SiSeSF5 (Cm)

SiSeSF5 was built from SiSe2F5 (P-1) by replacing 50% of the Se by S in an ordered pattern.

Method
Structure relaxed by r2SCAN+D3(BJ) in our DFT code. Also run on that structure: LDA (GPAW). Relaxed separately: rVV10 (our DFT code).

Computing times, on virtual CPUs of a shared AMD EPYC server
Method | k-points | One run
r2SCAN+D3(BJ) (our DFT code) | 11×8×11 | 3.8 min on 1 CPU
rVV10 (our DFT code) | 11×8×11 | 2.2 min on 1 CPU
LDA (GPAW) | 11×8×11 | not given
MS-B86bl (VASP) | 11×8×11 | not given
r2SCAN+D4 (VASP) | 11×8×11 | not given
HSE06+D3(BJ) (our DFT code) | 9×7×9 | 66 s on 8 CPUs
One run is the wall time to compute the 8-atom cell from scratch, at fixed geometry with those k-points, plus any analysis of its bands, orbitals and charges, which differs between methods.

The formation energy's elemental references include the S8 molecule. The density of states is a broadened average over interpolated bands, and can be 20% or more from the value at the Fermi level itself.

Structure
The crystal is monoclinic (Cm). Its primitive cell in extended XYZ format, in Å:
8
Lattice="3.4497 0.0727 -0.0525 -0.1114 5.2687 -0.0293 -1.6134 -0.5606 6.6152" pbc="T T T"
F 1.725 0.055 -0.004
F -0.02 1.511 0.744
F 1.745 3.284 5.819
F -0.074 4.565 1.471
F 1.798 0.238 5.088
Si 1.725 4.775 6.53
S 0.01 2.388 3.959
Se 1.715 2.343 2.501

Stability
At 0 K, r2SCAN+D3(BJ) finds no imaginary vibration at the zone centre.

Properties
Property | r2SCAN+D3(BJ) | rVV10 | LDA
Formation energy (eV/atom) | −2.297 | −2.188 | n/a
Volume per atom (Å³) | 14.97 | 15.43 | n/a
Bulk modulus (GPa) | n/a | 37 | n/a
Density of states within 0.4 eV of E_F (states/eV per atom) | 0.12 | 0.16 | 0.16
Shear modulus (GPa) | n/a | 17 | n/a

It has no band gap in r2SCAN+D3(BJ), and the states at the Fermi level are mainly Se p and S p. It has none in HSE06+D3(BJ) either.